Cubic Y2Ti2S7 from first principles

This crystal was derived from Y2Ti2O7 (Fd-3m) by replacing O by S.

The geometry is from HSE06 (VASP, 520 eV cutoff) under symmetry constraints. Single-point runs followed with G0W0@r2SCAN (VASP). Values from r2SCAN (VASP) follow a separate relaxation.

Computing times, on virtual CPUs of a shared Intel Xeon server
Method | k-points | One run
HSE06 (VASP) | 2×2×2 | 18 min on 16 CPUs
r2SCAN (VASP) | 3×3×3 | 7.7 min on 2 CPUs
mBJ (VASP) | 3×3×3 | 38 min on 2 CPUs
HLE17 (VASP) | 3×3×3 | 57 min on 1 CPU
B1WC (VASP) | 2×2×2 | 8.8 min on 16 CPUs
G0W0@r2SCAN (VASP) | 2×2×2 | 51 min on 16 CPUs
evGW0@r2SCAN (VASP) | 2×2×2 | 48 min on 16 CPUs
One run is the wall time to compute the 22-atom cell from scratch, at fixed geometry with those k-points, plus any analysis of its bands, orbitals and charges, which differs between methods. Semilocal runs correct the energies, forces and stresses of HSE06 (VASP) for a coarse k-mesh, and a single run's time leaves them out.

A machine-learned potential finds that this structure, once disturbed, distorts and gains at least 31 meV per atom. The G0W0@r2SCAN gap is rough, as its basis and k-mesh aren't fully converged. The formation energy's elemental references include the S8 molecule. The HSE06 k-mesh is coarse, which can put its gap about 0.05 eV off.

{"space_group": "Fd-3m (No. 227, origin choice 1)", "abc_angstrom": [12.312, 12.312, 12.312], "angles": [90, 90, 90], "sites": [["S", "8a", 0, 0, 0], ["S", "48f", 0, 0, 0.2921], ["Ti", "16d", 0.125, 0.125, 0.625], ["Y", "16c", 0.125, 0.125, 0.125]]}

Y has 8 S at 2.67 to 2.99 Å; Ti has 6 S at 2.40 Å.

Band gap (eV): HSE06 gives 1.22, G0W0@r2SCAN gives 1.43, r2SCAN gives 0.67
Formation energy (eV/atom): HSE06 gives −1.690, r2SCAN gives −1.779
Volume per atom (Å³): HSE06 gives 21.21, r2SCAN gives 21.48
Harmonic-mean electron mass (m_e): r2SCAN gives 0.271

In HSE06 the valence edge is mainly S p; the conduction edge is mainly Ti d. The self-consistent evGW0@r2SCAN in the program VASP gives a band gap of 1.67 eV.

At 0 K, the machine-learned potential MACE-MPA-0 finds it unstable, with imaginary vibration at the zone centre (down to 123i cm⁻¹).